Relaxed structures: GaSe

In a sheet of GaSe, a fraction x of the Se atoms was replaced by S. Every composition used one cell of 12 atoms with 6 of these sites, and the atoms and the in-plane lattice relaxed.

A sheet of Ga6Se5S, relaxed in PBE (VASP):
12
Lattice="11.3178 0.0243 0 -0.6496 3.7549 0 0 0 18.2691" pbc="T T F"
S 4.751 2.756 6.648
Se 1.767 0.306 7.237
Se 8.344 1.444 7.374
Ga 4.157 0.719 7.764
Ga 6.587 3.073 8.079
Ga 0.851 2.081 8.758
Ga 9.822 1.699 9.407
Ga 4.042 0.699 10.212
Ga 6.552 3.067 10.526
Se 2.255 2.324 10.85
Se 8.967 3.485 10.95
Se 5.915 1.023 11.81

A sheet of Ga3SeS2, relaxed in PBE (VASP):
12
Lattice="11.1538 0.047 0 -0.6325 3.6558 0 0 0 18.1394" pbc="T T F"
S 4.611 2.68 6.552
Se 8.255 1.428 7.25
S 1.755 0.304 7.403
Ga 4.051 0.701 7.741
Ga 6.473 3.002 7.955
Ga 0.867 2.033 8.791
Ga 9.655 1.67 9.348
Ga 4.049 0.7 10.185
Ga 6.471 3.002 10.399
S 8.767 3.399 10.737
Se 2.266 2.275 10.89
S 5.91 1.022 11.588

A sheet of Ga6SeS5, relaxed in PBE (VASP):
12
Lattice="11.0683 0.049 0 -0.6268 3.6232 0 0 0 18.0962" pbc="T T F"
S 4.648 2.67 6.518
S 1.764 0.305 7.315
S 8.142 1.409 7.381
Ga 4.053 0.701 7.701
Ga 6.468 2.985 7.97
Ga 0.846 2.012 8.7
Ga 9.56 1.654 9.296
Ga 4.001 0.692 10.146
Ga 6.414 2.975 10.408
S 8.717 3.374 10.717
Se 2.202 2.247 10.83
S 5.836 1.01 11.593

A sheet of GaS, relaxed in PBE (VASP):
12
Lattice="10.9852 0.0517 0 -0.6211 3.59 0 0 0 18.053" pbc="T T F"
S 4.645 2.652 6.471
S 1.735 0.3 7.29
S 8.127 1.406 7.397
Ga 4.032 0.698 7.65
Ga 6.438 2.963 7.965
Ga 0.86 1.997 8.705
Ga 9.505 1.644 9.348
Ga 3.926 0.679 10.088
Ga 6.332 2.944 10.403
S 2.237 2.236 10.656
S 8.629 3.342 10.763
S 5.719 0.989 11.582
